Relaxed structures: BiSbSTe2

One point defect at a time was put into a sheet of BiSbSTe2: S vacancy (next to 2 Bi and 4 Sb); Sb-on-Te antisite (next to 2 Bi and 1 Sb); Sb-on-Te antisite (next to 1 Bi and 2 Sb). The perfect cell has 20 atoms. Its lattice was held, and the atoms relaxed.

A sheet of BiSbSTe2, relaxed in PBEsol (GPAW):
20
Lattice="0 -8.3168 0 7.2212 4.1584 0 0 0 19.9287" pbc="T T F"
Te 1.273 -6.238 6.547
Te 4.737 -4.158 6.496
Te 1.273 -2.079 6.547
Te 4.737 0 6.496
Sb 2.42 -4.158 8.297
Bi 6.006 -2.079 8.272
Sb 2.42 0 8.297
Bi 6.006 2.079 8.272
S 0 -4.158 9.964
S 3.611 -2.079 9.964
S 0 0 9.964
S 3.611 2.079 9.964
Sb 4.801 -4.158 11.632
Sb 4.801 0 11.632
Bi 1.215 -6.238 11.656
Bi 1.215 -2.079 11.656
Te 2.484 -4.158 13.432
Te 5.949 -2.079 13.381
Te 2.484 0 13.432
Te 5.949 2.079 13.381

A neutral S vacancy (next to 2 Bi and 4 Sb) in a sheet of BiSbSTe2, 20-atom cell, relaxed in PBEsol (GPAW):
19
Lattice="0 -8.3168 0 7.2212 4.1584 0 0 0 19.9287" pbc="T T F"
Te 4.718 -4.171 6.549
Te 4.718 0.013 6.549
Te 1.28 -6.238 6.593
Te 1.219 -2.079 6.709
Bi 6 -2.079 8.299
Sb 2.427 -4.194 8.369
Sb 2.427 0.035 8.369
Bi 5.894 2.079 8.39
S 0 -4.158 9.964
S 3.611 -2.079 9.964
S 0 0 9.964
Bi 1.327 -6.238 11.539
Sb 4.794 -4.194 11.56
Bi 1.221 -2.079 11.63
Sb 4.794 0.035 11.56
Te 6.002 -2.079 13.22
Te 5.941 2.079 13.335
Te 2.503 -4.171 13.379
Te 2.503 0.013 13.379

A neutral Sb-on-Te antisite (next to 2 Bi and 1 Sb) in a sheet of BiSbSTe2, 20-atom cell, spin-polarized, relaxed in PBEsol (GPAW):
20
Lattice="0 -8.3168 0 7.2212 4.1584 0 0 0 19.9287" pbc="T T F"
Sb 4.739 0 6.433
Te 4.717 -4.158 6.497
Te 1.288 -6.25 6.587
Te 1.288 -2.066 6.587
Bi 5.977 -2.039 8.221
Bi 5.977 2.039 8.221
Sb 2.412 -4.158 8.312
Sb 2.524 0 8.279
S 3.636 -2.073 9.972
S 7.213 0 9.962
S 3.636 2.073 9.972
S 7.148 -4.158 10.121
Sb 4.818 -4.158 11.585
Sb 4.805 0 11.619
Bi 1.204 -6.242 11.659
Bi 1.204 -2.075 11.659
Te 2.484 -4.158 13.45
Te 5.936 -2.095 13.361
Te 2.494 0 13.428
Te 5.936 2.095 13.361

A neutral Sb-on-Te antisite (next to 1 Bi and 2 Sb) in a sheet of BiSbSTe2, 20-atom cell, relaxed in PBEsol (GPAW):
20
Lattice="0 -8.3168 0 7.2212 4.1584 0 0 0 19.9287" pbc="T T F"
Sb 1.315 -6.238 6.499
Te 4.741 -4.165 6.514
Te 4.741 0.007 6.514
Te 1.305 -2.079 6.595
Bi 6.083 -2.079 8.208
Sb 2.411 -4.229 8.28
Sb 2.411 0.071 8.28
Bi 6.038 2.079 8.278
S 3.567 -6.238 9.934
S 7.209 -4.154 9.976
S 7.209 -0.005 9.976
S 3.667 -2.079 10.131
Sb 4.776 -4.141 11.596
Sb 4.776 -0.017 11.596
Bi 1.197 -6.238 11.661
Bi 1.206 -2.079 11.664
Te 5.889 -2.079 13.342
Te 2.48 -4.161 13.429
Te 2.48 0.003 13.429
Te 5.932 2.079 13.385
